Relaxed structures: CdB2HfO6

In CdB2HfO6, one Cd atom in 4 was replaced by Ag or Bi. All runs used one cell of 40 atoms, in which the atoms and the lattice relaxed.

Ag substituting for Cd in CdB2HfO6 (R-3), 1 in 4, spin-polarized, relaxed in PBEsol (VASP):
{"group": "R-3", "cell": {"a": 9.801, "c": 15.524}, "sites": [["Ag", "3a", 0, 0, 0], ["B", "6c", 0, 0, 0.2453], ["B", "18f", 0.0003, 0.4996, 0.7541], ["Cd", "9e", 0, 0.5, 0], ["Hf", "3b", 0, 0, 0.5], ["Hf", "9d", 0, 0.5, 0.5], ["O", "18f", 0.0151, 0.8672, 0.755], ["O", "18f", 0.0151, 0.3669, 0.7548], ["O", "18f", 0.0186, 0.8177, 0.0882], ["O", "18f", 0.0343, 0.1856, 0.5784]]}

Bi substituting for Cd in CdB2HfO6 (R-3), 1 in 4, relaxed in PBEsol (VASP):
{"group": "R-3", "cell": {"a": 9.889, "c": 15.882}, "sites": [["B", "6c", 0, 0, 0.2438], ["B", "18f", 0.0022, 0.502, 0.2433], ["Bi", "3a", 0, 0, 0], ["Cd", "9e", 0, 0.5, 0], ["Hf", "3b", 0, 0, 0.5], ["Hf", "9d", 0, 0.5, 0.5], ["O", "18f", 0.0172, 0.3122, 0.0885], ["O", "18f", 0.0185, 0.8702, 0.7569], ["O", "18f", 0.019, 0.8141, 0.0899], ["O", "18f", 0.0369, 0.1848, 0.5766]]}
